Monoclinic W4As3Te2Br3 from first principles

The starting structure is that of W2Se3Te (P3m1), with Se replaced by equal parts of As and Br in one ordered arrangement.

We optimised the atoms and lattice with plane-wave PBE+D3(BJ) in GPAW, keeping the symmetry.

Computing times, on virtual CPUs of a shared server
Method | k-points | One run
PBE+D3(BJ) (GPAW) | 6×10×3 | 2.1 min on 8 CPUs
r2SCAN+rVV10 (VASP) | 6×10×3 | not given
One run is the wall time to compute the 12-atom cell from scratch, at fixed geometry with those k-points, plus any analysis of its bands, orbitals and charges, which differs between methods.

A machine-learned potential finds that this structure, once disturbed, distorts and gains at least 68 meV per atom. The density of states is a broadened average over interpolated bands, and can be 20% or more from the value at the Fermi level itself. The formation energy's elemental references include the Br2 molecule. The k-mesh alone can make changes of about 3% in the density of states, so its trend here is hardly resolved.

The crystal is monoclinic (Pm). Its primitive cell in fractional coordinates:
a, b, c = 5.925, 3.326, 13.26 Å; α, β, γ = 90°, 88.39°, 90°
As 0.3521 0 0.124
As 0.4752 0.5 0.6046
As 0.8621 0.5 0.108
Br 0.9853 0 0.6353
Br 0.9957 0 0.8729
Br 0.4823 0.5 0.9155
Te 0.3423 0 0.3762
Te 0.8425 0.5 0.3878
W 0.002 0 0.2371
W 0.3902 0 0.7482
W 0.5419 0.5 0.237
W 0.7284 0.5 0.7534

In PBE+D3(BJ) it is unstable against its elements.

Method | Formation energy (eV/atom) | Volume per atom (Å³) | Density of states within 0.4 eV of E_F (states/eV per atom)
PBE+D3(BJ) | 0.025 | 21.77 | 0.50

It has no band gap in PBE+D3(BJ).